Crystal record: Mn4Fe8NiPd (C2)

Mn4Fe8NiPd was derived from Mn2Fe4Co (Imm2; itself made from Fe by substitution) by replacing 50% of the Co by Ni in an ordered pattern, then replacing Co by Pd.

Method
The DFT code relaxed the cell in PBEsol, with the DFT code's soft PAW datasets, plane waves to 420 eV, Gaussian smearing of 0.1 eV. That geometry also served for r2SCAN. A copy was also relaxed with the machine-learned potential MACE-MPA-0.

Computing times, on virtual CPUs of a shared AMD EPYC server
Method | k-points | One run
PBEsol | 8×8×8 | 79 s on 16 CPUs
r2SCAN | 8×8×8 | 2.3 min on 6 CPUs
MACE-MPA-0 | n/a | under 1 s on 1 CPU
One run is the wall time to compute the 14-atom cell from scratch, at fixed geometry with those k-points, plus any analysis of its bands, orbitals and charges, which differs between methods.

The formation energy's elemental references include antiferromagnetic fcc Mn. The spins were started parallel, and another order may lie lower. A review of the runs doubts the spin moment per atom and formation energy from r2SCAN, as the result may owe much to the strain of another method's geometry.

Structure
data_Mn4Fe8NiPd
_symmetry_space_group_name_H-M 'C2'
_symmetry_Int_Tables_number 5
_cell_length_a 4.299
_cell_length_b 17.409
_cell_length_c 4.298
_cell_angle_alpha 90
_cell_angle_beta 110.37
_cell_angle_gamma 90
loop_
_atom_site_label
_atom_site_fract_x
_atom_site_fract_y
_atom_site_fract_z
Mn1 0 0.0053 0
Mn2 0 0.5054 0.5
Mn3 0 0.7842 0.5
Mn4 0 0.281 0
Fe1 0 0.8516 0
Fe2 0 0.3515 0.5
Fe3 0 0.7136 0
Fe4 0 0.2131 0.5
Fe5 0 0.6446 0.5
Fe6 0 0.1442 0
Fe7 0 0.5759 0
Fe8 0 0.0734 0.5
Ni1 0 0.9281 0.5
Pd1 0 0.4281 0

Properties
Property | Method and value
Formation energy (eV/atom) | MACE-MPA-0 gives 0.073
Spin moment per atom (μB) | r2SCAN gives 2.56
Volume per atom (Å³) | MACE-MPA-0 gives 11.76
Bulk modulus (GPa) | MACE-MPA-0 gives 118

The hybrid HSE06 in a DFT program has no result, as its electronic state failed the program's own checks.

Stability
At 0 K, MACE-MPA-0 finds no imaginary vibration in a supercell of 56 atoms. In PBEsol it is unstable against its elements.